ZrI5 (Cmcm)

This crystal was derived from HfTe5 (Cmcm) by replacing Hf by Zr, then replacing Te by I.

The DFT code relaxed the cell in PBE+D3(BJ), with the DFT code's soft PAW datasets, plane waves to 420 eV, Gaussian smearing of 0.1 eV. That geometry also served for r2SCAN+SOC.

Computing times, on virtual CPUs of a shared Intel Xeon (Granite Rapids) server
Method | k-points | One run
PBE+D3(BJ) | 8×8×3 | 2.5 min on 4 CPUs
r2SCAN+SOC | 8×8×3 | 12 min on 6 CPUs
HSE03 | 5×5×1 | 3.8 min on 6 CPUs
One run is the wall time to compute the 12-atom cell from scratch, at fixed geometry with those k-points, plus any analysis of its bands, orbitals and charges, which differs between methods.

The cell's proportions changed by 30% as it relaxed. A machine-learned potential finds that this structure, once disturbed, distorts and gains at least 67 meV per atom. The density of states is a broadened average over interpolated bands, and can be 20% or more from the value at the Fermi level itself. The formation energy's elemental references include the I2 molecule.

Property | PBE+D3(BJ) | r2SCAN+SOC
Formation energy (eV/atom) | −0.952 | n/a
Volume per atom (Å³) | 36.68 | n/a
Density of states within 0.4 eV of E_F (states/eV per atom) | 0.52 | 0.45
Highest phonon at Γ (cm⁻¹) | 200 | n/a

It has no band gap in PBE+D3(BJ), and the states at the Fermi level are mainly I p.

At 0 K, PBE+D3(BJ) finds a vibration that is very soft or unstable.

{"space_group": "Cmcm (No. 63)", "abc_angstrom": [3.863, 13.596, 16.761], "angles": [90, 90, 90], "sites": [["I", "8f", 0, 0.1933, 0.0832], ["I", "4c", 0, 0.6355, 0.25], ["I", "8f", 0, 0.0926, 0.6466], ["Zr", "4c", 0, 0.2968, 0.25]]}